Zn5SnSe4Te2 (Pmm2)

Zn5SnSe4Te2 was built from Pb5SnSe4Te2 (Pm; itself made from PbSe by substitution) by replacing Pb by Zn.

How was it computed?
Structure relaxed by PBEsol in the program Quantum ESPRESSO. Relaxed separately: the machine-learned potential PET-MAD-S 1.6 and r2SCAN (VASP).

Computing times, on virtual CPUs of a shared AMD EPYC server
Method | k-points | One run
PBEsol (Quantum ESPRESSO) | 6×9×3 | 5.5 min on 16 CPUs
r2SCAN (VASP) | 6×9×3 | not given
PET-MAD-S 1.6 | n/a | under 1 s on 1 CPU
One run is the wall time to compute the 12-atom cell from scratch, at fixed geometry with those k-points, plus any analysis of its bands, orbitals and charges, which differs between methods.

A machine-learned potential finds that this structure, once disturbed, distorts and gains at least 307 meV per atom. The density of states is a broadened average over interpolated bands, and can be 20% or more from the value at the Fermi level itself.

Where are the atoms?
Orthorhombic, Pmm2 (No. 25), with a = 3.484 Å, b = 11.285 Å, c = 6.527 Å
Se 2h (1/2, 0.3399, 0.710), 1c (1/2, 0, 0.690), 1d (1/2, 1/2, 0.211)
Sn 1a (0, 0, 0.026)
Te 2h (1/2, 0.1861, 0.219)
Zn 2g (0, 0.3611, 0.014), 2g (0, 0.1818, 0.578), 1b (0, 1/2, 0.531)

What does the calculation predict?
Formation energy (eV/atom): PBEsol gives −0.132, PET-MAD-S 1.6 gives −0.196
Volume per atom (Å³): PBEsol gives 21.38, PET-MAD-S 1.6 gives 22.17, r2SCAN gives 22.23
Density of states within 0.4 eV of E_F (states/eV per atom): PBEsol gives 0.34, r2SCAN gives 0.26

It has no band gap in PBEsol, and the states at the Fermi level are mainly Se p, Te p and Zn s.

What is known of its stability?
At 0 K, PET-MAD-S 1.6 finds it unstable, with imaginary vibration at the zone centre (down to 151i cm⁻¹).